RuPd2NiGe2 (P4/nmm)

The starting structure is that of PdNiGe (P4/nmm), with 1/2 of the Ni replaced by Ru in one ordered arrangement.

Method
We optimised the atoms and lattice with plane-wave PBEsol in GPAW, keeping the symmetry. For comparison we relaxed it with the machine-learned potential SevenNet-0.

Computing times, on virtual CPUs of a shared server
Method | k-points | One run
PBEsol (GPAW) | 9×9×3 | 4.3 min on 8 CPUs
SevenNet-0 | n/a | under 1 s on 1 CPU
One run is the wall time to compute the 12-atom cell from scratch, at fixed geometry with those k-points, plus any analysis of its bands, orbitals and charges, which differs between methods.

The density of states is a broadened average over interpolated bands, and can be 20% or more from the value at the Fermi level itself. The properties listed below are for a state with no moment on Ni.

Structure
The crystal is tetragonal (P4/nmm). Its primitive cell in extended XYZ format, in Å:
12
Lattice="3.6452 0 0 0 3.6452 0 0 0 12.7898" pbc="T T T"
Ni 1.823 1.823 0
Ni 0 0 0
Ge 1.823 0 1.507
Ge 0 1.823 4.668
Ge 1.823 0 8.122
Ge 0 1.823 11.283
Ru 1.823 1.823 6.395
Ru 0 0 6.395
Pd 1.823 0 3.92
Pd 0 1.823 2.198
Pd 1.823 0 10.592
Pd 0 1.823 8.87

Properties
Formation energy (eV/atom): PBEsol gives −0.304, SevenNet-0 gives −0.398
Volume per atom (Å³): PBEsol gives 14.16, SevenNet-0 gives 14.57
Density of states within 0.4 eV of E_F (states/eV per atom): PBEsol gives 0.61

It has no band gap in PBEsol.

Stability
At 0 K, SevenNet-0 finds almost no stiffness against one strain.